Relaxed structures: Ni3C

Biaxial strain was applied to Ni3C in the (10-10) plane. Positive strain is tensile. The atoms and the rest of the lattice relaxed, so that the only stress is the imposed one.

Ni3C (P6322), relaxed in r2SCAN:
{"group": "P6_322", "cell": {"a": 4.541, "c": 4.279}, "sites": [["C", "2c", "1/3", "2/3", 0.25], ["Ni", "6g", 0, 0.3238, 0]]}

Ni3C (P6322), relaxed in HSE06:
{"group": "P6_322", "cell": {"a": 4.525, "c": 4.29}, "sites": [["C", "2c", "1/3", "2/3", 0.25], ["Ni", "6g", 0, 0.3285, 0]]}

Ni3C (P6322), +0.75% biaxial strain in the (10-10) plane, relaxed in r2SCAN:
{"group": "C222_1", "cell": {"a": 4.575, "b": 7.8, "c": 4.311}, "sites": [["C", "4b", 0, 0.3331, 0.75], ["Ni", "4a", 0.1761, 0.5, 0], ["Ni", "8c", 0.1628, 0.1622, 0.0011]]}

Ni3C (P6322), +0.75% biaxial strain in the (10-10) plane, relaxed in PBEsol:
{"group": "C222_1", "cell": {"a": 4.553, "b": 7.761, "c": 4.31}, "sites": [["C", "4b", 0, 0.3331, 0.75], ["Ni", "4a", 0.1762, 0.5, 0], ["Ni", "8c", 0.1629, 0.1622, 0.0011]]}

Ni3C (P6322), +0.75% biaxial strain in the (10-10) plane, relaxed in HSE06:
{"group": "C222_1", "cell": {"a": 4.559, "b": 7.775, "c": 4.322}, "sites": [["C", "4b", 0, 0.3329, 0.75], ["Ni", "4a", 0.1709, 0.5, 0], ["Ni", "8c", 0.165, 0.1645, 0.0012]]}

Ni3C (P6322), +1.5% biaxial strain in the (10-10) plane, relaxed in r2SCAN:
{"group": "C222_1", "cell": {"a": 4.609, "b": 7.737, "c": 4.343}, "sites": [["C", "4b", 0, 0.3328, 0.75], ["Ni", "4a", 0.1759, 0.5, 0], ["Ni", "8c", 0.1637, 0.1625, 0.0023]]}

Ni3C (P6322), +1.5% biaxial strain in the (10-10) plane, relaxed in PBEsol:
{"group": "C222_1", "cell": {"a": 4.587, "b": 7.7, "c": 4.342}, "sites": [["C", "4b", 0, 0.3328, 0.75], ["Ni", "4a", 0.1762, 0.5, 0], ["Ni", "8c", 0.164, 0.1625, 0.0022]]}

Ni3C (P6322), +1.5% biaxial strain in the (10-10) plane, relaxed in HSE06:
{"group": "C222_1", "cell": {"a": 4.593, "b": 7.718, "c": 4.354}, "sites": [["C", "4b", 0, 0.3325, 0.75], ["Ni", "4a", 0.1704, 0.5, 0], ["Ni", "8c", 0.1659, 0.1647, 0.0023]]}

Ni3C (P6322), +2.25% biaxial strain in the (10-10) plane, relaxed in r2SCAN:
{"group": "C222_1", "cell": {"a": 4.643, "b": 7.679, "c": 4.375}, "sites": [["C", "4b", 0, 0.3325, 0.75], ["Ni", "4a", 0.1757, 0.5, 0], ["Ni", "8c", 0.1646, 0.1628, 0.0036]]}

Ni3C (P6322), +2.25% biaxial strain in the (10-10) plane, relaxed in PBEsol:
{"group": "C222_1", "cell": {"a": 4.621, "b": 7.642, "c": 4.374}, "sites": [["C", "4b", 0, 0.3324, 0.75], ["Ni", "4a", 0.1761, 0.5, 0], ["Ni", "8c", 0.165, 0.1627, 0.0034]]}

Ni3C (P6322), +2.25% biaxial strain in the (10-10) plane, relaxed in HSE06:
{"group": "C222_1", "cell": {"a": 4.627, "b": 7.665, "c": 4.386}, "sites": [["C", "4b", 0, 0.3321, 0.75], ["Ni", "4a", 0.1697, 0.5, 0], ["Ni", "8c", 0.1668, 0.1649, 0.0035]]}

Ni3C (P6322), +2.25% biaxial strain in the (10-10) plane, other dimensions held, relaxed in r2SCAN:
{"group": "C222_1", "cell": {"a": 4.643, "b": 7.866, "c": 4.375}, "sites": [["C", "4b", 0, 0.3328, 0.75], ["Ni", "4a", 0.1728, 0.5, 0], ["Ni", "8c", 0.1646, 0.1636, 0.0016]]}

Ni3C (P6322), +2.25% biaxial strain in the (10-10) plane, other dimensions held, relaxed in PBEsol:
{"group": "C222_1", "cell": {"a": 4.621, "b": 7.827, "c": 4.374}, "sites": [["C", "4b", 0, 0.3328, 0.75], ["Ni", "4a", 0.1731, 0.5, 0], ["Ni", "8c", 0.1647, 0.1636, 0.0015]]}

Ni3C (P6322), +2.25% biaxial strain in the (10-10) plane, other dimensions held, relaxed in HSE06:
{"group": "C222_1", "cell": {"a": 4.627, "b": 7.838, "c": 4.386}, "sites": [["C", "4b", 0, 0.3326, 0.75], ["Ni", "4a", 0.1668, 0.5, 0], ["Ni", "8c", 0.1671, 0.1662, 0.0018]]}
